Bi3Te2S2 (C2/m)

The starting structure is a calculated one from the Alexandria database (agm003307902).

How was it computed?
We optimised the atoms and lattice with plane-wave PBEsol in VASP, keeping the symmetry. For comparison we relaxed it with the machine-learned potential PET-MAD-S 1.6 and r2SCAN (VASP).

Computing times, on virtual CPUs of a shared Intel Xeon server
Method | k-points | One run
PBEsol (VASP) | 9×6×9 | 2.7 min on 4 CPUs
OFR2 (VASP) | 9×6×9 | 2.6 min on 12 CPUs
r2SCAN (VASP) | 9×6×9 | 2.6 min on 12 CPUs
PET-MAD-S 1.6 | n/a | under 1 s on 1 CPU
One run is the wall time to compute the 7-atom cell from scratch, at fixed geometry with those k-points, plus any analysis of its bands, orbitals and charges, which differs between methods.

The formation energy's elemental references include the S8 molecule. The density of states is a broadened average over interpolated bands, and can be 20% or more from the value at the Fermi level itself.

Where are the atoms?
{"space_group": "C2/m (No. 12)", "abc_angstrom": [15.441, 4.384, 7.049], "angles": [90, 108.36, 90], "sites": [["S", "4i", 0.1482, 0, 0.8475], ["Te", "4i", 0.6157, 0, 0.2968], ["Bi", "2a", 0, 0, 0], ["Bi", "4i", 0.2572, 0, 0.2401]]}

What does the calculation predict?
Property | Method and value
Formation energy (eV/atom) | PBEsol gives −0.188, PET-MAD-S 1.6 gives −0.255, r2SCAN gives −0.204
Volume per atom (Å³) | PBEsol gives 32.35, PET-MAD-S 1.6 gives 33.62, r2SCAN gives 33.53
Bulk modulus (GPa) | PET-MAD-S 1.6 gives 27
Density of states at E_F (states/eV per atom) | PBEsol gives 0.41, r2SCAN gives 0.39

It has no band gap in PBEsol.

What is known of its stability?
At 0 K, PET-MAD-S 1.6 finds no imaginary vibration in a supercell of 14 atoms.